Relaxed structures: Ni2CuZn3

Films of Ni2CuZn3 with (110) faces were cut to different thicknesses. Each has the bulk's composition, and bare surfaces. The in-plane lattice was held at the bulk's, and all atoms relaxed.

The (110) surface of Ni2CuZn3 (P4/mmm), 3.8 Å film, relaxed in PBEsol (VASP):
12
Lattice="9.8955 0 0 0 3.7842 0 0 0 14.892" pbc="T T F"
Zn 4.948 0 6.241
Zn 1.778 0 6.416
Zn 8.118 0 6.416
Cu 0 1.892 6.657
Ni 3.438 1.892 6.707
Ni 6.458 1.892 6.707
Cu 0 0 8.235
Ni 3.438 0 8.185
Ni 6.458 0 8.185
Zn 1.778 1.892 8.476
Zn 8.118 1.892 8.476
Zn 4.948 1.892 8.651

The (110) surface of Ni2CuZn3 (P4/mmm), 5.7 Å film, relaxed in PBEsol (VASP):
18
Lattice="9.8955 0 0 0 3.7842 0 0 0 16.784" pbc="T T F"
Zn 1.746 0 6.432
Zn 4.948 0 6.427
Zn 8.15 0 6.432
Cu 0 1.892 6.607
Ni 3.327 1.892 6.649
Ni 6.569 1.892 6.649
Cu 0 0 8.392
Ni 3.338 0 8.392
Ni 6.558 0 8.392
Zn 1.704 1.892 8.392
Zn 4.948 1.892 8.392
Zn 8.192 1.892 8.392
Ni 3.327 1.892 10.135
Ni 6.569 1.892 10.135
Cu 0 1.892 10.177
Zn 1.746 0 10.352
Zn 4.948 0 10.357
Zn 8.15 0 10.352

The (110) surface of Ni2CuZn3 (P4/mmm), 7.6 Å film, relaxed in PBEsol (VASP):
24
Lattice="9.8955 0 0 0 3.7842 0 0 0 18.676" pbc="T T F"
Zn 1.741 0 6.422
Zn 4.948 0 6.417
Zn 8.154 0 6.422
Cu 0 1.892 6.606
Ni 3.332 1.892 6.632
Ni 6.564 1.892 6.632
Cu 0 0 8.398
Ni 3.343 0 8.38
Ni 6.553 0 8.38
Zn 1.73 1.892 8.41
Zn 4.948 1.892 8.415
Zn 8.166 1.892 8.41
Zn 1.73 0 10.266
Zn 4.948 0 10.261
Zn 8.166 0 10.266
Cu 0 1.892 10.278
Ni 3.343 1.892 10.296
Ni 6.553 1.892 10.296
Ni 3.332 0 12.045
Ni 6.564 0 12.045
Cu 0 0 12.07
Zn 1.741 1.892 12.254
Zn 4.948 1.892 12.259
Zn 8.154 1.892 12.254
